Relaxed structures: NbMo2S3Se3

A uniaxial stress strained NbMo2S3Se3 along [1-100]. Positive strain is tensile. Indices refer to the conventional cell of the ordered crystal (P3m1). The atoms and the rest of the lattice relaxed, so that the only stress is the imposed one.

NbMo2S3Se3 (P3m1), -1% uniaxial strain along [1-100], relaxed in r2SCAN+D3(BJ) (VASP):
{"group": "Cm", "cell": {"a": 5.64, "b": 3.299, "c": 18.781, "beta": 90.2}, "sites": [["Mo", "2a", 0.0005, 0, 0.9898], ["Mo", "2a", 0.1673, 0.5, 0.3387], ["Nb", "2a", 0.3341, 0, 0.6731], ["S", "2a", 0.0004, 0, 0.7552], ["S", "2a", 0.1655, 0.5, 0.9097], ["S", "2a", 0.334, 0, 0.4188], ["Se", "2a", 0.1674, 0.5, 0.0791], ["Se", "2a", 0.3322, 0, 0.2494], ["Se", "2a", 0.4987, 0.5, 0.5801]]}

NbMo2S3Se3 (P3m1), -1% uniaxial strain along [1-100], relaxed in rev-vdW-DF2 (VASP):
{"group": "Cm", "cell": {"a": 5.637, "b": 3.297, "c": 18.754, "beta": 90.2}, "sites": [["Mo", "2a", 0.0005, 0, 0.9894], ["Mo", "2a", 0.1673, 0.5, 0.3391], ["Nb", "2a", 0.3341, 0, 0.6732], ["S", "2a", 0.0004, 0, 0.7562], ["S", "2a", 0.1654, 0.5, 0.9085], ["S", "2a", 0.3341, 0, 0.42], ["Se", "2a", 0.1674, 0.5, 0.0799], ["Se", "2a", 0.3321, 0, 0.2485], ["Se", "2a", 0.4986, 0.5, 0.5789]]}

NbMo2S3Se3 (P3m1), -0.5% uniaxial strain along [1-100], relaxed in r2SCAN+D3(BJ) (VASP):
{"group": "Cm", "cell": {"a": 5.668, "b": 3.294, "c": 18.764, "beta": 90.09}, "sites": [["Mo", "2a", 0.0002, 0, 0.9899], ["Mo", "2a", 0.167, 0.5, 0.3387], ["Nb", "2a", 0.3337, 0, 0.6731], ["S", "2a", 0.0002, 0, 0.7551], ["S", "2a", 0.1661, 0.5, 0.9098], ["S", "2a", 0.3337, 0, 0.4187], ["Se", "2a", 0.167, 0.5, 0.0791], ["Se", "2a", 0.3328, 0, 0.2494], ["Se", "2a", 0.4994, 0.5, 0.5801]]}

NbMo2S3Se3 (P3m1), -0.5% uniaxial strain along [1-100], relaxed in rev-vdW-DF2 (VASP):
{"group": "Cm", "cell": {"a": 5.666, "b": 3.292, "c": 18.735, "beta": 90.1}, "sites": [["Mo", "2a", 0.0003, 0, 0.9895], ["Mo", "2a", 0.167, 0.5, 0.3391], ["Nb", "2a", 0.3337, 0, 0.6732], ["S", "2a", 0.0002, 0, 0.7561], ["S", "2a", 0.1661, 0.5, 0.9086], ["S", "2a", 0.3337, 0, 0.42], ["Se", "2a", 0.1671, 0.5, 0.0799], ["Se", "2a", 0.3327, 0, 0.2486], ["Se", "2a", 0.4993, 0.5, 0.5789]]}

NbMo2S3Se3 (P3m1), +0.5% uniaxial strain along [1-100], relaxed in r2SCAN+D3(BJ) (VASP):
{"group": "Cm", "cell": {"a": 5.725, "b": 3.284, "c": 18.729, "beta": 90.09}, "sites": [["Mo", "2a", 0.0004, 0, 0.99], ["Mo", "2a", 0.3335, 0, 0.3387], ["Nb", "2a", 0.1669, 0.5, 0.673], ["S", "2a", 0.0001, 0, 0.7549], ["S", "2a", 0.1669, 0.5, 0.4187], ["S", "2a", 0.333, 0, 0.91], ["Se", "2a", 0.1661, 0.5, 0.2495], ["Se", "2a", 0.3338, 0, 0.0792], ["Se", "2a", 0.4993, 0.5, 0.58]]}

NbMo2S3Se3 (P3m1), +0.5% uniaxial strain along [1-100], relaxed in rev-vdW-DF2 (VASP):
{"group": "Cm", "cell": {"a": 5.722, "b": 3.283, "c": 18.694, "beta": 90.09}, "sites": [["Mo", "2a", 0.0003, 0, 0.9896], ["Mo", "2a", 0.3336, 0, 0.3392], ["Nb", "2a", 0.167, 0.5, 0.6731], ["S", "2a", 0.0002, 0, 0.7559], ["S", "2a", 0.167, 0.5, 0.42], ["S", "2a", 0.3328, 0, 0.9087], ["Se", "2a", 0.1661, 0.5, 0.2486], ["Se", "2a", 0.3337, 0, 0.08], ["Se", "2a", 0.4993, 0.5, 0.5788]]}

NbMo2S3Se3 (P3m1), +1% uniaxial strain along [1-100], relaxed in r2SCAN+D3(BJ) (VASP):
{"group": "Cm", "cell": {"a": 5.754, "b": 3.28, "c": 18.712, "beta": 90.17}, "sites": [["Mo", "2a", 0.0005, 0, 0.99], ["Mo", "2a", 0.3338, 0, 0.3387], ["Nb", "2a", 0.1674, 0.5, 0.6729], ["S", "2a", 0.0003, 0, 0.7549], ["S", "2a", 0.1672, 0.5, 0.4187], ["S", "2a", 0.3324, 0, 0.91], ["Se", "2a", 0.1657, 0.5, 0.2495], ["Se", "2a", 0.3339, 0, 0.0792], ["Se", "2a", 0.4989, 0.5, 0.58]]}

NbMo2S3Se3 (P3m1), +1% uniaxial strain along [1-100], relaxed in rev-vdW-DF2 (VASP):
{"group": "Cm", "cell": {"a": 5.751, "b": 3.279, "c": 18.674, "beta": 90.18}, "sites": [["Mo", "2a", 0.0005, 0, 0.9897], ["Mo", "2a", 0.3339, 0, 0.3392], ["Nb", "2a", 0.1673, 0.5, 0.673], ["S", "2a", 0.0004, 0, 0.7558], ["S", "2a", 0.1673, 0.5, 0.42], ["S", "2a", 0.3323, 0, 0.9088], ["Se", "2a", 0.1656, 0.5, 0.2487], ["Se", "2a", 0.3341, 0, 0.0801], ["Se", "2a", 0.4987, 0.5, 0.5787]]}

NbMo2S3Se3 (P3m1), +1% uniaxial strain along [1-100], other dimensions held, relaxed in r2SCAN+D3(BJ) (VASP):
{"group": "Cm", "cell": {"a": 5.754, "b": 3.289, "c": 18.747, "beta": 90.0}, "sites": [["Mo", "2a", 0.0005, 0, 0.0099], ["Mo", "2a", 0.3339, 0, 0.6613], ["Nb", "2a", 0.1669, 0.5, 0.3271], ["S", "2a", 0.1667, 0.5, 0.5816], ["S", "2a", 0.3333, 0, 0.0897], ["S", "2a", 0.4994, 0.5, 0.2453], ["Se", "2a", 0.1666, 0.5, 0.7503], ["Se", "2a", 0.3333, 0, 0.921], ["Se", "2a", 0.4995, 0.5, 0.4198]]}

NbMo2S3Se3 (P3m1), +1% uniaxial strain along [1-100], other dimensions held, relaxed in rev-vdW-DF2 (VASP):
{"group": "Cm", "cell": {"a": 5.751, "b": 3.287, "c": 18.715, "beta": 90.0}, "sites": [["Mo", "2a", 0.0005, 0, 0.0103], ["Mo", "2a", 0.3338, 0, 0.6608], ["Nb", "2a", 0.167, 0.5, 0.327], ["S", "2a", 0.1665, 0.5, 0.5802], ["S", "2a", 0.3332, 0, 0.091], ["S", "2a", 0.4995, 0.5, 0.2444], ["Se", "2a", 0.1665, 0.5, 0.7511], ["Se", "2a", 0.3333, 0, 0.9202], ["Se", "2a", 0.4995, 0.5, 0.421]]}
